Relaxed structures: Cu2HgSnSe2Te2

In Cu2HgSnSe2Te2, every Sn atom was replaced by Ti, Zr or Pb. Each began in the structure of Cu2HgSnSe2Te2, and the atoms and the lattice relaxed within its symmetry.

Cu2HgSnSe2Te2 (Fmm2), relaxed in r2SCAN+rVV10 (our DFT code):
{"group": "Fmm2", "cell": {"a": 8.526, "b": 8.552, "c": 11.831}, "sites": [["Cu", "8b", 0.25, 0.25, 0.4989], ["Hg", "4a", 0, 0, 0.7668], ["Se", "8d", 0.2428, 0, 0.4015], ["Sn", "4a", 0, 0, 0.2676], ["Te", "8c", 0, 0.2472, 0.1166]]}

Cu2HgSnSe2Te2 (Fmm2), relaxed in LDA (CP2K):
{"group": "Fmm2", "cell": {"a": 8.444, "b": 8.453, "c": 11.778}, "sites": [["Cu", "8b", 0.25, 0.25, 0.0018], ["Hg", "4a", 0, 0, 0.2313], ["Se", "8c", 0, 0.2438, 0.5982], ["Sn", "4a", 0, 0, 0.7327], ["Te", "8d", 0.2482, 0, 0.8838]]}

Cu2HgTiSe2Te2 (Fmm2), relaxed in PBEsol (our DFT code):
{"group": "Fmm2", "cell": {"a": 8.293, "b": 8.348, "c": 11.665}, "sites": [["Cu", "8b", 0.25, 0.25, 0.0028], ["Hg", "4a", 0, 0, 0.2434], ["Se", "8c", 0, 0.2396, 0.604], ["Te", "8d", 0.2243, 0, 0.8777], ["Ti", "4a", 0, 0, 0.7193]]}

Cu2HgTiSe2Te2 (Fmm2), relaxed in r2SCAN+rVV10 (our DFT code):
{"group": "Fmm2", "cell": {"a": 8.369, "b": 8.37, "c": 11.691}, "sites": [["Cu", "8b", 0.25, 0.25, 0.4971], ["Hg", "4a", 0, 0, 0.7558], ["Se", "8d", 0.2387, 0, 0.3957], ["Te", "8c", 0, 0.2253, 0.1233], ["Ti", "4a", 0, 0, 0.2802]]}

Cu2HgTiSe2Te2 (Fmm2), relaxed in LDA (CP2K):
{"group": "Fmm2", "cell": {"a": 8.252, "b": 8.282, "c": 11.621}, "sites": [["Cu", "8b", 0.25, 0.25, 0.0038], ["Hg", "4a", 0, 0, 0.2404], ["Se", "8c", 0, 0.2384, 0.6044], ["Te", "8d", 0.2254, 0, 0.877], ["Ti", "4a", 0, 0, 0.7208]]}

Cu2HgZrSe2Te2 (Fmm2), relaxed in r2SCAN (our DFT code):
{"group": "Fmm2", "cell": {"a": 8.45, "b": 8.598, "c": 12.015}, "sites": [["Cu", "8b", 0.25, 0.25, 0.0018], ["Hg", "4a", 0, 0, 0.2433], ["Se", "8c", 0, 0.2488, 0.6019], ["Te", "8d", 0.2338, 0, 0.8812], ["Zr", "4a", 0, 0, 0.7188]]}

Cu2HgZrSe2Te2 (Fmm2), relaxed in PBEsol (our DFT code):
{"group": "Fmm2", "cell": {"a": 8.308, "b": 8.518, "c": 11.923}, "sites": [["Cu", "8b", 0.25, 0.25, 0.0019], ["Hg", "4a", 0, 0, 0.2436], ["Se", "8c", 0, 0.2481, 0.1014], ["Te", "8d", 0.2319, 0, 0.8824], ["Zr", "4a", 0, 0, 0.7167]]}

Cu2HgZrSe2Te2 (Fmm2), relaxed in LDA (CP2K):
{"group": "Fmm2", "cell": {"a": 8.265, "b": 8.452, "c": 11.896}, "sites": [["Cu", "8b", 0.25, 0.25, 0.0027], ["Hg", "4a", 0, 0, 0.2408], ["Se", "8c", 0, 0.2492, 0.1017], ["Te", "8d", 0.2332, 0, 0.8819], ["Zr", "4a", 0, 0, 0.7183]]}

Cu2HgPbSe2Te2 (Fmm2), relaxed in PBEsol (our DFT code):
{"group": "Fmm2", "cell": {"a": 8.489, "b": 8.591, "c": 12.088}, "sites": [["Cu", "8b", 0.25, 0.25, 0.0006], ["Hg", "4a", 0, 0, 0.2307], ["Pb", "4a", 0, 0, 0.7327], ["Se", "8c", 0, 0.2446, 0.0942], ["Te", "8d", 0.2413, 0, 0.3893]]}

Cu2HgPbSe2Te2 (Fmm2), relaxed in r2SCAN+rVV10 (our DFT code):
{"group": "Fmm2", "cell": {"a": 8.546, "b": 8.614, "c": 12.074}, "sites": [["Cu", "8b", 0.25, 0.25, 0.0007], ["Hg", "4a", 0, 0, 0.2309], ["Pb", "4a", 0, 0, 0.733], ["Se", "8c", 0, 0.2465, 0.095], ["Te", "8d", 0.2426, 0, 0.3881]]}

Cu2HgPbSe2Te2 (Fmm2), relaxed in LDA (CP2K):
{"group": "Fmm2", "cell": {"a": 8.447, "b": 8.512, "c": 11.954}, "sites": [["Cu", "8b", 0.25, 0.25, 0.0016], ["Hg", "4a", 0, 0, 0.2301], ["Pb", "4a", 0, 0, 0.733], ["Se", "8c", 0, 0.2481, 0.0955], ["Te", "8d", 0.2444, 0, 0.3872]]}
